Relaxed structures: SiO2

Films of SiO2 with (0001) faces were cut to different thicknesses. Each has the bulk's composition, and bare surfaces. The in-plane lattice was held at the bulk's, and all atoms relaxed.

The (0001) surface of SiO2 (P3121), 7.3 Å film, relaxed in PBE (VASP):
12
Lattice="5.0237 0 0 -2.5119 4.3507 0 0 0 19.9201" pbc="T T F"
O 3.162 0.389 6.624
Si 3.629 1.531 7.523
O 0.116 1.858 7.968
O 2.674 2.562 8.361
Si 1.197 2.408 9.042
O 0.745 3.85 9.677
O 1.317 1.28 10.243
Si 2.34 0.167 10.879
O -1.044 3.316 11.559
O 3.357 0.829 11.952
Si -0.628 1.973 12.397
O 0.594 1.807 13.296
